Relaxed structures: AlBN2

Hydrostatic pressure was applied to AlBN2. The atoms and the lattice relaxed at each pressure.

AlBN2 (Cm), relaxed in optB88-vdW (VASP):
{"group": "Cm", "cell": {"a": 5.677, "b": 2.722, "c": 4.845, "beta": 103.81}, "sites": [["Al", "2a", 0.4214, 0, 0.4706], ["B", "2a", 0.0151, 0, 0.0065], ["N", "2a", 0.0765, 0, 0.3254], ["N", "2a", 0.4897, 0, 0.8651]]}

AlBN2 (Cm), at 1.5 GPa, relaxed in r2SCAN+rVV10 (VASP):
{"group": "Cm", "cell": {"a": 5.613, "b": 2.706, "c": 4.805, "beta": 103.58}, "sites": [["Al", "2a", 0.4212, 0, 0.4705], ["B", "2a", 0.0153, 0, 0.0063], ["N", "2a", 0.077, 0, 0.3262], ["N", "2a", 0.4892, 0, 0.8646]]}

AlBN2 (Cm), at 1.5 GPa, relaxed in rev-vdW-DF2 (Quantum ESPRESSO):
{"group": "Cm", "cell": {"a": 5.651, "b": 2.718, "c": 4.843, "beta": 103.82}, "sites": [["Al", "2a", 0.4213, 0, 0.4709], ["B", "2a", 0.0151, 0, 0.0063], ["N", "2a", 0.0764, 0, 0.325], ["N", "2a", 0.49, 0, 0.8654]]}

AlBN2 (Cm), at 1.5 GPa, relaxed in optB88-vdW (VASP):
{"group": "Cm", "cell": {"a": 5.654, "b": 2.717, "c": 4.837, "beta": 103.82}, "sites": [["Al", "2a", 0.4213, 0, 0.4707], ["B", "2a", 0.0151, 0, 0.0064], ["N", "2a", 0.0764, 0, 0.3254], ["N", "2a", 0.4899, 0, 0.8651]]}

AlBN2 (Cm), at 1.5 GPa, relaxed in LDA (SIESTA):
{"group": "Cm", "cell": {"a": 5.555, "b": 2.701, "c": 4.792, "beta": 103.52}, "sites": [["Al", "2a", 0.4211, 0, 0.4709], ["B", "2a", 0.015, 0, 0.0059], ["N", "2a", 0.0764, 0, 0.326], ["N", "2a", 0.4902, 0, 0.8648]]}

AlBN2 (Cm), at 3 GPa, relaxed in r2SCAN+rVV10 (VASP):
{"group": "Cm", "cell": {"a": 5.593, "b": 2.702, "c": 4.798, "beta": 103.57}, "sites": [["Al", "2a", 0.4212, 0, 0.4706], ["B", "2a", 0.0153, 0, 0.0062], ["N", "2a", 0.077, 0, 0.3261], ["N", "2a", 0.4893, 0, 0.8646]]}

AlBN2 (Cm), at 3 GPa, relaxed in rev-vdW-DF2 (Quantum ESPRESSO):
{"group": "Cm", "cell": {"a": 5.629, "b": 2.714, "c": 4.835, "beta": 103.84}, "sites": [["Al", "2a", 0.4212, 0, 0.471], ["B", "2a", 0.015, 0, 0.0062], ["N", "2a", 0.0763, 0, 0.325], ["N", "2a", 0.4902, 0, 0.8654]]}

AlBN2 (Cm), at 3 GPa, relaxed in optB88-vdW (VASP):
{"group": "Cm", "cell": {"a": 5.632, "b": 2.713, "c": 4.83, "beta": 103.83}, "sites": [["Al", "2a", 0.4213, 0, 0.4708], ["B", "2a", 0.015, 0, 0.0063], ["N", "2a", 0.0764, 0, 0.3254], ["N", "2a", 0.49, 0, 0.8651]]}

AlBN2 (Cm), at 3 GPa, relaxed in LDA (SIESTA):
{"group": "Cm", "cell": {"a": 5.534, "b": 2.698, "c": 4.787, "beta": 103.63}, "sites": [["Al", "2a", 0.4213, 0, 0.471], ["B", "2a", 0.0148, 0, 0.0058], ["N", "2a", 0.0761, 0, 0.326], ["N", "2a", 0.4905, 0, 0.8648]]}

AlBN2 (Cm), at 4.5 GPa, relaxed in r2SCAN+rVV10 (VASP):
{"group": "Cm", "cell": {"a": 5.573, "b": 2.698, "c": 4.79, "beta": 103.58}, "sites": [["Al", "2a", 0.4212, 0, 0.4707], ["B", "2a", 0.0152, 0, 0.0062], ["N", "2a", 0.077, 0, 0.3261], ["N", "2a", 0.4893, 0, 0.8646]]}

AlBN2 (Cm), at 4.5 GPa, relaxed in rev-vdW-DF2 (Quantum ESPRESSO):
{"group": "Cm", "cell": {"a": 5.607, "b": 2.71, "c": 4.828, "beta": 103.87}, "sites": [["Al", "2a", 0.4213, 0, 0.4712], ["B", "2a", 0.0149, 0, 0.0062], ["N", "2a", 0.0762, 0, 0.3249], ["N", "2a", 0.4903, 0, 0.8653]]}

AlBN2 (Cm), at 4.5 GPa, relaxed in optB88-vdW (VASP):
{"group": "Cm", "cell": {"a": 5.611, "b": 2.709, "c": 4.822, "beta": 103.85}, "sites": [["Al", "2a", 0.4213, 0, 0.4709], ["B", "2a", 0.0149, 0, 0.0062], ["N", "2a", 0.0763, 0, 0.3254], ["N", "2a", 0.4901, 0, 0.8651]]}

AlBN2 (Cm), at 4.5 GPa, relaxed in LDA (SIESTA):
{"group": "Cm", "cell": {"a": 5.514, "b": 2.694, "c": 4.782, "beta": 103.74}, "sites": [["Al", "2a", 0.4213, 0, 0.4712], ["B", "2a", 0.0146, 0, 0.0057], ["N", "2a", 0.0759, 0, 0.3259], ["N", "2a", 0.491, 0, 0.8648]]}
